Magnetic moments of Gd2Au6Tl3 (R-3c)

The starting structure is that of Sr2Au6Zn3 (R-3c), with Sr replaced by Gd, and Zn replaced by Tl.

Method
VASP relaxed the atoms and the lattice in PBE+U, with PBE PAW potentials (Gd, Au, Tl_d), a 520 eV cutoff, Gaussian smearing of 0.1 eV, U = 6 eV on Gd f and 4×4×4 k-points along the computed cell's own vectors. The spins are collinear and spin–orbit coupling is left out, so no moment has an orbital part. An atom's moment is the part within a sphere round it, so the atoms' moments needn't add up to the cell's. In a test, a search of spin orders like the one below ended with antiparallel spins for three in four known antiferromagnets, and with parallel ones for seven in eight ferromagnets.

Computing times, on virtual CPUs of a shared Intel Xeon server
Method | k-points | Work | Runs | Total CPU time
PBE+U (VASP) | 4×4×4 | 1 cell of 22 atoms, relaxed | 5 | 22 h
A total includes any relaxation, mostly from another method's geometry, and further runs for band edges, spin states, other properties or references, whose cells and meshes can differ.

A machine-learned potential finds that the relaxed structure, once disturbed, distorts and gains about 71 meV per atom or more. The PBE+U formation energy is against the pure elements, each relaxed by the same method, and has no fitted corrections. In a test on known compounds, such values lay typically 0.05 eV per atom from measured enthalpies, and over 0.18 in one case of ten. It doesn't show whether the crystal is stable against other compounds.

Structure
The crystal is trigonal, R-3c (No. 167, hexagonal axes), with a = 8.648 Å, c = 24.297 Å. These and the sites are of the conventional cell, and the computed one has 22 atoms.

Element | Site | Position | Spin moment in PBE+U (μB)
Gd | 12c | 0, 0, 0.0922 | 6.93
Au | 36f | 0.0290, 0.3181, 0.0257 | −0.01
Tl | 18e | 0, 0.2178, 1/4 | 0.01

Results
Net spin moment of the 22-atom cell: PBE+U gives 29.22 μB
Formation energy: PBE+U gives −0.290 eV/atom
Volume: PBE+U gives 23.84 Å³ per atom

In PBE+U the state given has parallel spins, and no gap or one of under 0.1 eV. Its spins started with sizes of 7 μB on Gd. The crystal was first relaxed from a start with parallel spins, and two other patterns of signs were then tried at that geometry. The first state is the one given. The nearest other had antiparallel spins that cancel, and lay within 1 meV per atom of Gd of it, above or below. So small a difference leaves the true order open. The relaxation kept the symmetry of the atoms and their starting spins. Any distortions of under 0.02 Å were then averaged out.